Monoclinic Y6CP2S3 from first principles

The starting structure is a calculated one from the Alexandria database (agm004600385).

Method
We optimised the atoms and lattice with plane-wave r2SCAN in VASP, keeping the symmetry. For comparison we relaxed it with PBEsol (VASP) and the machine-learned potential MACE-MPA-0.

Computing times, on virtual CPUs of a shared Intel Xeon server
Method | k-points | One run
r2SCAN (VASP) | 9×5×9 | 4.2 min on 12 CPUs
PBEsol (VASP) | 9×5×9 | 4.3 min on 6 CPUs
OFR2 (VASP) | 9×5×9 | 5.8 min on 8 CPUs
MACE-MPA-0 | n/a | under 1 s on 1 CPU
One run is the wall time to compute the 12-atom cell from scratch, at fixed geometry with those k-points, plus any analysis of its bands, orbitals and charges, which differs between methods.

The formation energy's elemental references include diamond-cubic C, orthorhombic P and the S8 molecule. The density of states is a broadened average over interpolated bands, and can be 20% or more from the value at the Fermi level itself. The k-mesh alone can make changes of about 3% in the density of states, so its trend here is hardly resolved.

Structure
data_Y6CP2S3
_symmetry_space_group_name_H-M 'C2/m'
_symmetry_Int_Tables_number 12
_cell_length_a 17.074
_cell_length_b 3.876
_cell_length_c 7.88
_cell_angle_alpha 90
_cell_angle_beta 103.63
_cell_angle_gamma 90
loop_
_atom_site_label
_atom_site_fract_x
_atom_site_fract_y
_atom_site_fract_z
C1 0 0 0
P1 0.6662 0 0.3324
S1 0 0 0.5
S2 0.3317 0 0.1651
Y1 0.1521 0 0.079
Y2 0.1665 0 0.5794
Y3 0.5005 0 0.2186

Properties
Method | Formation energy (eV/atom) | Volume per atom (Å³) | Bulk modulus (GPa) | Density of states within 0.4 eV of E_F (states/eV per atom)
r2SCAN | −1.964 | 21.11 | n/a | 0.25
PBEsol | −1.767 | 20.34 | n/a | 0.25
MACE-MPA-0 | −1.697 | 21.14 | 88 | n/a

It has no band gap in r2SCAN, and the states at the Fermi level are mainly Y d.

Stability
At 0 K, MACE-MPA-0 finds no imaginary vibration in a supercell of 24 atoms.